Relaxed structures: Cs2NaBiCl6

In Cs2NaBiCl6, every Bi atom was replaced by V or Y. Each began in the structure of Cs2NaBiCl6, and the atoms and the lattice relaxed within its symmetry.

Cs2NaBiCl6 (Fm-3m), relaxed in r2SCAN (VASP):
{"group": "Fm-3m", "cell": {"a": 10.861}, "sites": [["Bi", "4a", 0, 0, 0], ["Cl", "24e", 0, 0, 0.2488], ["Cs", "8c", 0.25, 0.25, 0.25], ["Na", "4b", 0, 0, 0.5]]}

Cs2NaBiCl6 (Fm-3m), relaxed in LDA (GPAW):
{"group": "Fm-3m", "cell": {"a": 10.538}, "sites": [["Bi", "4a", 0, 0, 0], ["Cl", "24e", 0, 0, 0.2516], ["Cs", "8c", 0.25, 0.25, 0.25], ["Na", "4b", 0, 0, 0.5]]}

Cs2NaVCl6 (Fm-3m), spin-polarized, relaxed in LDA (GPAW):
{"group": "Fm-3m", "cell": {"a": 9.981}, "sites": [["Cl", "24e", 0, 0, 0.234], ["Cs", "8c", 0.25, 0.25, 0.25], ["Na", "4b", 0, 0, 0.5], ["V", "4a", 0, 0, 0]]}

Cs2NaYCl6 (Fm-3m), relaxed in LDA (GPAW):
{"group": "Fm-3m", "cell": {"a": 10.388}, "sites": [["Cl", "24e", 0, 0, 0.2472], ["Cs", "8c", 0.25, 0.25, 0.25], ["Na", "4b", 0, 0, 0.5], ["Y", "4a", 0, 0, 0]]}
